Ag2TeS (Cmc21)

The starting structure is a calculated one from the Alexandria database (agm002128810).

PBEsol: plane-wave DFT (our DFT code), gave the structure
HSE06: hybrid DFT (our DFT code), at the PBEsol geometry
MACE-MPA-0: machine-learned potential, relaxed for itself
r2SCAN: meta-GGA DFT (GPAW), relaxed for itself

Computing times, on virtual CPUs of a shared AMD EPYC server
Method | k-points | One run
PBEsol (our DFT code) | 8×8×4 | 84 s on 1 CPU
r2SCAN (GPAW) | 8×8×4 | not given
HSE06 (our DFT code) | 7×7×3 | 1.7 min on 4 CPUs
HSEsol (our DFT code) | 7×7×3 | 1.7 min on 4 CPUs
MACE-MPA-0 | n/a | under 1 s on 1 CPU
One run is the wall time to compute the 8-atom cell from scratch, at fixed geometry with those k-points, plus any analysis of its bands, orbitals and charges, which differs between methods.

The formation energy's elemental references include the S8 molecule. HSE06 tends to make a metal's bands too wide and its moments too large, so a GGA is often nearer to measurement. The density of states is a broadened average over interpolated bands, and can be 20% or more from the value at the Fermi level itself.

Property | Method and value
Formation energy (eV/atom) | PBEsol gives 0.009, MACE-MPA-0 gives −0.026, r2SCAN gives −0.049
Volume per atom (Å³) | PBEsol gives 23.59, MACE-MPA-0 gives 25.84, r2SCAN gives 24.86
Bulk modulus (GPa) | PBEsol gives 57, MACE-MPA-0 gives 30
Density of states at E_F (states/eV per atom) | PBEsol gives 0.16, HSE06 gives 0.06, r2SCAN gives 0.11
Shear modulus (GPa) | PBEsol gives 12, MACE-MPA-0 gives 7
Debye temperature from elasticity (K) | PBEsol gives 159, MACE-MPA-0 gives 122
Highest phonon at Γ (cm⁻¹) | PBEsol gives 268, MACE-MPA-0 gives 249

It has no band gap in PBEsol. It has none in HSE06 or HSEsol either.

At 0 K, PBEsol finds no imaginary vibration at the zone centre.

data_Ag2TeS
_symmetry_space_group_name_H-M 'Cmc21'
_symmetry_Int_Tables_number 36
_cell_length_a 4.437
_cell_length_b 10.345
_cell_length_c 8.223
_cell_angle_alpha 90
_cell_angle_beta 90
_cell_angle_gamma 90
loop_
_atom_site_label
_atom_site_fract_x
_atom_site_fract_y
_atom_site_fract_z
S1 0 0.3284 0.1545
Ag1 0 0.1177 0.0002
Ag2 0 0.7199 0.1908
Te1 0 0.5167 0.4107